Computed properties of Sb8O8Te3S (P4/mmm)

This crystal was built from Bi2O2S (Pnnm) by replacing 75% of the S by Te in an ordered pattern, then replacing Bi by Sb.

We optimised the atoms and lattice with plane-wave PBEsol in VASP, keeping the symmetry. We then ran the hybrid HSE06 (VASP) on the result. For comparison we relaxed it with the machine-learned potential MACE-MPA-0.

Computing times, on virtual CPUs of a shared Intel Xeon server
Method | k-points | One run
PBEsol (VASP) | 5×5×3 | not given
r2SCAN (GPAW) | 5×5×3 | 21 min on 8 CPUs
HSE06 (VASP) | 6×6×4 | not given
MACE-MPA-0 | n/a | under 1 s on 1 CPU
One run is the wall time to compute the 20-atom cell from scratch, at fixed geometry with those k-points, plus any analysis of its bands, orbitals and charges, which differs between methods. HSE06 (VASP) takes its exact exchange from every second k-point along each axis.

A machine-learned potential finds that this structure, once disturbed, distorts and gains at least 63 meV per atom. The formation energy's elemental references include the S8 molecule. HSE06 tends to make a metal's bands too wide and its moments too large, so a GGA is often nearer to measurement. The density of states is a broadened average over interpolated bands, and can be 20% or more from the value at the Fermi level itself.

Formation energy (eV/atom): PBEsol gives −0.895, MACE-MPA-0 gives −0.894
Volume per atom (Å³): PBEsol gives 17.61, MACE-MPA-0 gives 18.64
Density of states within 0.4 eV of E_F (states/eV per atom): PBEsol gives 0.13, HSE06 gives 0.05

It has no band gap in PBEsol. It has none in HSE06 either.

At 0 K, MACE-MPA-0 finds it unstable, with imaginary vibration at the zone centre (down to 98i cm⁻¹).

Tetragonal, P4/mmm (No. 123), with a = 5.404 Å, c = 12.061 Å
O 8r (0.249, 0.249, 0.2564)
Te 2f (0, 1/2, 0), 1d (1/2, 1/2, 1/2)
S 1b (0, 0, 1/2)
Sb 4i (0, 1/2, 0.3566), 2h (1/2, 1/2, 0.1565), 2g (0, 0, 0.1574)